Relaxed structures: CsPbF3

In CsPbF3, every Pb atom was replaced by Mg or Sr. Each began in the structure of CsPbF3, and the atoms and the lattice relaxed within its symmetry.

CsPbF3 (R3c), relaxed in PBEsol (Quantum ESPRESSO):
{"group": "R3c", "cell": {"a": 6.831, "c": 16.109}, "sites": [["Cs", "6a", 0, 0, 0.2602], ["F", "18b", 0.1209, 0.3634, 0.5825], ["Pb", "6a", 0, 0, 0.007]]}

CsPbF3 (R3c), relaxed in TPSS (VASP):
{"group": "R3c", "cell": {"a": 6.91, "c": 16.622}, "sites": [["Cs", "6a", 0, 0, 0.2596], ["F", "18b", 0.1245, 0.3532, 0.5835], ["Pb", "6a", 0, 0, 0.0048]]}

CsPbF3 (R3c), relaxed in PBE (CP2K):
{"group": "R3c", "cell": {"a": 6.954, "c": 16.8}, "sites": [["Cs", "6a", 0, 0, 0.2575], ["F", "18b", 0.1248, 0.3478, 0.5844], ["Pb", "6a", 0, 0, 0.0041]]}

CsMgF3 (Pm-3m), relaxed in TPSS (VASP):
{"group": "Pm-3m", "cell": {"a": 4.212}, "sites": [["Cs", "1b", 0.5, 0.5, 0.5], ["F", "3d", 0, 0, 0.5], ["Mg", "1a", 0, 0, 0]]}

CsSrF3 (R-3c), relaxed in TPSS (VASP):
{"group": "R-3c", "cell": {"a": 6.804, "c": 16.546}, "sites": [["Cs", "6a", 0, 0, 0.25], ["F", "18e", 0, 0.4528, 0.25], ["Sr", "6b", 0, 0, 0]]}

CsSrF3 (R-3c), relaxed in PBE (CP2K):
{"group": "R-3c", "cell": {"a": 6.842, "c": 16.66}, "sites": [["Cs", "6a", 0, 0, 0.25], ["F", "18e", 0, 0.4586, 0.25], ["Sr", "6b", 0, 0, 0]]}
